Relaxed structures: GaAl3O6

One point defect at a time was put into GaAl3O6: O vacancy (site 1 of 6); O vacancy (site 2 of 6); Al vacancy (site 2 of 3). The perfect cell has 30 atoms. Its lattice was held, and the atoms relaxed.

GaAl3O6 (Cm), relaxed in PBE (VASP):
{"group": "Cm", "cell": {"a": 12.048, "b": 2.966, "c": 5.731, "beta": 104.14}, "sites": [["Al", "2a", 0.1588, 0.5, 0.3183], ["Al", "2a", 0.3408, 0, 0.6832], ["Al", "2a", 0.4099, 0.5, 0.2046], ["Ga", "2a", 0.0912, 0, 0.7974], ["O", "2a", 0.1636, 0, 0.1188], ["O", "2a", 0.176, 0, 0.5612], ["O", "2a", 0.3268, 0.5, 0.4321], ["O", "2a", 0.3389, 0.5, 0.8916], ["O", "2a", 0.4954, 0, 0.2554], ["O", "2a", 0.4988, 0, 0.7375]]}

A neutral O vacancy (site 1 of 6) in GaAl3O6 (Cm), 30-atom cell, relaxed in PBE (VASP):
29
Lattice="-1.3967 2.9662 5.5577 -4.6274 1.4831 -5.5548 -6.0241 -4.4493 0.003" pbc="T T T"
O -5.037 0.013 -4.166
Al -9.236 -1.371 -3.666
O -7.337 -1.52 -3.208
O -3.301 1.484 -2.542
O -9.311 0.02 -2.395
Al -7.456 -2.978 -1.797
Al -7.513 0.013 -1.753
O -5.668 -0.014 -1.495
O -5.647 3.019 -1.484
Ga -4.668 1.506 -1.165
Ga -4.67 -1.528 -1.124
Ga -10.594 -0.009 -0.689
O -7.793 -1.497 -0.624
O -1.806 0.006 -0.636
O -7.795 1.493 -0.607
O -4.242 1.461 0.637
O -4.237 -1.482 0.669
Al -7.379 -1.482 1.123
Al -1.39 0.006 1.106
Al -7.389 1.484 1.124
O -6.427 -2.977 1.394
O -6.438 0.005 1.407
Al -4.571 -0.011 1.798
Al -4.581 2.895 1.794
O -8.745 -1.456 2.329
O -2.682 0.015 2.389
O -4.686 1.485 3.119
Al -2.839 1.486 3.791
O -7.043 -0.066 4.095

A neutral O vacancy (site 2 of 6) in GaAl3O6 (Cm), 30-atom cell, relaxed in PBE (VASP):
29
Lattice="-1.3967 2.9662 5.5577 -4.6274 1.4831 -5.5548 -6.0241 -4.4493 0.003" pbc="T T T"
O -5.046 0.005 -4.122
Al -9.207 -1.476 -3.768
O -7.314 -1.487 -3.108
O -9.304 -0.011 -2.408
O -3.284 1.496 -2.418
Al -7.473 -3.018 -1.812
Al -7.487 0.029 -1.759
O -5.668 2.963 -1.452
O -5.67 -0.006 -1.433
Ga -4.63 -1.484 -1.104
Ga -10.67 -0.003 -1.112
Ga -4.638 1.484 -1.111
O -1.784 -0.008 -0.611
O -7.811 1.498 -0.592
O -4.203 -1.485 0.681
O -10.253 0.007 0.679
O -4.221 1.479 0.672
Al -7.445 -1.478 0.964
Al -1.37 0.015 1.132
Al -7.393 1.475 1.151
O -6.445 -2.947 1.414
O -6.441 -0.013 1.426
Al -4.572 -0.003 1.778
Al -4.557 2.963 1.774
O -8.715 -1.482 2.392
O -2.689 -0.002 2.41
O -4.691 1.481 3.126
Al -2.863 1.484 3.782
O -7.068 0.007 4.121

A neutral Al vacancy (site 2 of 3) in GaAl3O6 (Cm), 30-atom cell, spin-polarized, relaxed in PBE (VASP):
29
Lattice="-1.3967 2.9662 5.5577 -4.6274 1.4831 -5.5548 -6.0241 -4.4493 0.003" pbc="T T T"
O -4.966 -0.003 -4.124
Al -9.101 -1.503 -3.74
O -7.311 -1.246 -3.272
O -3.389 1.5 -2.564
O -9.329 0.02 -2.456
Al -7.474 -0.007 -1.822
O -5.641 2.968 -1.478
O -5.657 0.007 -1.442
Ga -4.651 -1.498 -1.151
Ga -4.56 1.484 -1.15
Ga -10.648 0.009 -1.127
O -7.772 1.48 -0.609
O -7.952 -1.197 -0.478
O -1.963 -0.292 -0.462
O -10.162 -0.008 0.647
O -4.284 -1.462 0.655
O -4.263 1.466 0.657
Al -7.372 1.51 1.128
Al -7.407 -1.477 1.191
Al -1.348 -0.031 1.186
O -6.405 -2.97 1.299
O -6.457 0.009 1.561
Al -4.548 0.01 1.801
Al -4.492 2.98 1.825
O -2.703 2.739 2.337
O -2.676 0.002 2.417
O -4.7 1.447 3.119
Al -2.851 1.492 3.757
O -7.117 -0.014 4.135
